Sr2CuCrF10 (P-1)

The starting structure is that of CaCuF5 (P-1), with the Cu on one of its sites replaced by Cr, and Ca replaced by Sr.

Method
VASP relaxed the atoms and the lattice in PBE+U, with PBE PAW potentials (F, Cr_pv, Cu, Sr_sv), a 520 eV cutoff, Gaussian smearing of 0.05 eV, U = 3.7 eV on Cr d and 4×4×3 k-points along the computed cell's own vectors. r2SCAN was run once at that geometry, with no U, from the same starting spins. Its potential for Cr has the 3p shell in the core. The spins are collinear and spin–orbit coupling is left out, so no moment has an orbital part. An atom's moment is the part within a sphere round it, so the atoms' moments needn't add up to the cell's. In a test, such moments on V to Ni lay typically 0.2 to 0.4 μB from measured ordered moments. In a test, a search of spin orders like the one below ended with antiparallel spins for three in four known antiferromagnets, and with parallel ones for seven in eight ferromagnets.

Computing times, on virtual CPUs of a shared Intel Xeon server
Method | k-points | Work | Runs | Total CPU time
PBE+U (VASP) | 4×4×3 | 1 cell of 14 atoms, relaxed | 27 | 25 h
r2SCAN (VASP) | 4×4×3 | 1 cell of 14 atoms, fixed geometry | 1 | 2.5 h
A total includes any relaxation, mostly from another method's geometry, and further runs for band edges, spin states, other properties or references, whose cells and meshes can differ.

In a metal, r2SCAN tends to overstate moments. The PBE+U formation energy is against the pure elements, each relaxed by the same method but with no U on Cr. It includes the fitted corrections of Wang et al. (2021) that the Materials Project uses: −0.462 eV for each F and −1.999 eV for each Cr. In a test on known compounds, such values lay typically 0.05 eV per atom from measured enthalpies, and over 0.18 in one case of ten. It doesn't show whether the crystal is stable against other compounds.

Structure
The crystal is triclinic (P-1). Its 14-atom cell in POSCAR format:
Sr2CuCrF10
1.0
5.7013 0.1336 0.0586
1.9728 5.454 0.1531
2.8819 2.2519 7.6736
F Cr Cu Sr
10 1 1 2
Direct
0.9322 0.0852 0.2744
0.0678 0.9148 0.7256
0.2353 0.2092 0.395
0.783 0.788 0.1112
0.2861 0.7109 0.0196
0.2838 0.7033 0.4678
0.7139 0.2891 0.9804
0.7162 0.2967 0.5322
0.217 0.212 0.8888
0.7647 0.7908 0.605
0 0 0.5
0 0 0
0.4534 0.5382 0.7508
0.5466 0.4618 0.2492

Spin moments in μB, in the same order of atoms:
PBE+U: 0.00 0.00 −0.02 0.03 0.02 −0.02 0.02 −0.02 0.03 −0.02 2.63 0.26 0.00 0.00
r2SCAN: 0.01 0.01 −0.01 0.00 0.00 0.00 0.00 0.00 0.00 −0.01 2.55 0.00 0.00 0.00

Results
Property | Method and value
Net spin moment of the 14-atom cell | PBE+U gives 3.00 μB, r2SCAN gives 2.62 μB
Formation energy | PBE+U gives −3.186 eV/atom
Volume | PBE+U gives 16.72 Å³ per atom

In PBE+U the state given has parallel spins, and no gap or one of under 0.1 eV. Its spins started with sizes of 4 μB on Cr and 1 μB on Cu. The crystal was first relaxed from a start with parallel spins, and two other patterns of signs were then tried at that geometry. The first state is the one given. The nearest other had antiparallel spins that cancel, and lay 10 meV per atom of Cr above it. So small a difference leaves the true order open. The relaxation kept the symmetry of the atoms and their starting spins. Any distortions of under 0.02 Å were then averaged out.